Crystal record: Pb2Ge2S3Se3 (C2/m)

The starting structure is that of Bi2Se3 (R-3m), with half of the Se replaced by S and Bi replaced by equal parts of Pb and Ge in one ordered arrangement.

Method
rev-vdW-DF2: plane-wave DFT (VASP), gave the structure

Computing times, on virtual CPUs of a shared server
Method | k-points | One run
rev-vdW-DF2 (VASP) | 8×4×8 | not given
SCAN (GPAW) | 8×4×8 | 18 min on 8 CPUs
HSEsol (VASP) | 4×2×4 | not given
One run is the wall time to compute the 10-atom cell from scratch, at fixed geometry with those k-points, plus any analysis of its bands, orbitals and charges, which differs between methods.

A machine-learned potential finds that this structure, once disturbed, distorts and gains at least 57 meV per atom. The density of states is a broadened average over interpolated bands, and can be 20% or more from the value at the Fermi level itself. The formation energy's elemental references include the S8 molecule.

Structure
The crystal is monoclinic (C2/m). Its primitive cell in extended XYZ format, in Å:
10
Lattice="0 3.7639 0 -0.8309 0 7.0435 9.2369 -1.8819 -0.0421" pbc="T T T"
S 0 0 0
S 6.058 0 1.147
S 2.348 1.882 5.854
Ge 7.084 1.882 2.373
Ge 1.322 0 4.629
Se 3.124 0 2.851
Se -0.415 1.882 3.522
Se 5.282 1.882 4.151
Pb 1.671 1.882 1.192
Pb 6.735 0 5.809

Properties
Method | Formation energy (eV/atom) | Volume per atom (Å³) | Density of states at E_F (states/eV per atom)
rev-vdW-DF2 | −0.249 | 24.47 | 0.42

It has no band gap in rev-vdW-DF2, and the states at the Fermi level are mainly Se p and S p.